Relaxed structures: MgNi4S6

A uniaxial stress strained MgNi4S6 along [0001]. Positive strain is tensile. Indices refer to the conventional cell of the ordered crystal (R-3). The atoms and the rest of the lattice relaxed, so that the only stress is the imposed one.

MgNi4S6 (R-3), -0.5% uniaxial strain along [0001], relaxed in r2SCAN (VASP):
{"group": "R-3", "cell": {"a": 5.881, "c": 16.111}, "sites": [["Mg", "3b", 0, 0, 0.5], ["Ni", "6c", 0, 0, 0.1576], ["Ni", "6c", 0, 0, 0.3362], ["S", "18f", 0.0109, 0.6938, 0.7493]]}

MgNi4S6 (R-3), -0.5% uniaxial strain along [0001], relaxed in PBEsol (VASP):
{"group": "R-3", "cell": {"a": 5.827, "c": 15.919}, "sites": [["Mg", "3b", 0, 0, 0.5], ["Ni", "6c", 0, 0, 0.1565], ["Ni", "6c", 0, 0, 0.3386], ["S", "18f", 0.0137, 0.3161, 0.7485]]}

MgNi4S6 (R-3), -1% uniaxial strain along [0001], relaxed in r2SCAN (VASP):
{"group": "R-3", "cell": {"a": 5.891, "c": 16.03}, "sites": [["Mg", "3b", 0, 0, 0.5], ["Ni", "6c", 0, 0, 0.1575], ["Ni", "6c", 0, 0, 0.336], ["S", "18f", 0.0108, 0.6937, 0.7493]]}

MgNi4S6 (R-3), -1% uniaxial strain along [0001], relaxed in PBEsol (VASP):
{"group": "R-3", "cell": {"a": 5.838, "c": 15.839}, "sites": [["Mg", "3b", 0, 0, 0.5], ["Ni", "6c", 0, 0, 0.1565], ["Ni", "6c", 0, 0, 0.3383], ["S", "18f", 0.0137, 0.3164, 0.7485]]}

MgNi4S6 (R-3), -1.5% uniaxial strain along [0001], relaxed in r2SCAN (VASP):
{"group": "R-3", "cell": {"a": 5.9, "c": 15.949}, "sites": [["Mg", "3b", 0, 0, 0.5], ["Ni", "6c", 0, 0, 0.1573], ["Ni", "6c", 0, 0, 0.3359], ["S", "18f", 0.0108, 0.6936, 0.7493]]}

MgNi4S6 (R-3), -1.5% uniaxial strain along [0001], relaxed in PBEsol (VASP):
{"group": "R-3", "cell": {"a": 5.849, "c": 15.759}, "sites": [["Mg", "3b", 0, 0, 0.5], ["Ni", "6c", 0, 0, 0.1564], ["Ni", "6c", 0, 0, 0.3381], ["S", "18f", 0.0137, 0.697, 0.7485]]}

MgNi4S6 (R-3), -1.5% uniaxial strain along [0001], other dimensions held, relaxed in r2SCAN (VASP):
{"group": "R-3", "cell": {"a": 5.872, "c": 15.949}, "sites": [["Mg", "3b", 0, 0, 0.5], ["Ni", "6c", 0, 0, 0.1574], ["Ni", "6c", 0, 0, 0.3363], ["S", "18f", 0.0112, 0.6935, 0.7491]]}

MgNi4S6 (R-3), -1.5% uniaxial strain along [0001], other dimensions held, relaxed in PBEsol (VASP):
{"group": "R-3", "cell": {"a": 5.816, "c": 15.759}, "sites": [["Mg", "3b", 0, 0, 0.5], ["Ni", "6c", 0, 0, 0.1566], ["Ni", "6c", 0, 0, 0.3386], ["S", "18f", 0.0141, 0.6969, 0.7483]]}
